Relaxed structures: CaAu5Ga2

In CaAu5Ga2, a fraction x of the Ga atoms was replaced by Ge. Every composition used one cell of 8 atoms with 2 of these sites, and the atoms and the lattice relaxed.

CaAu5GaGe (Imm2), unstable to distortion according to a learned potential, relaxed in PBEsol:
{"group": "Imm2", "cell": {"a": 4.058, "b": 7.321, "c": 10.339}, "sites": [["Au", "2b", 0, 0.5, 0.9993], ["Au", "4d", 0, 0.1989, 0.6384], ["Au", "4d", 0, 0.2035, 0.3634], ["Ca", "2a", 0, 0, 0.9992], ["Ga", "2b", 0, 0.5, 0.2495], ["Ge", "2b", 0, 0.5, 0.7486]]}
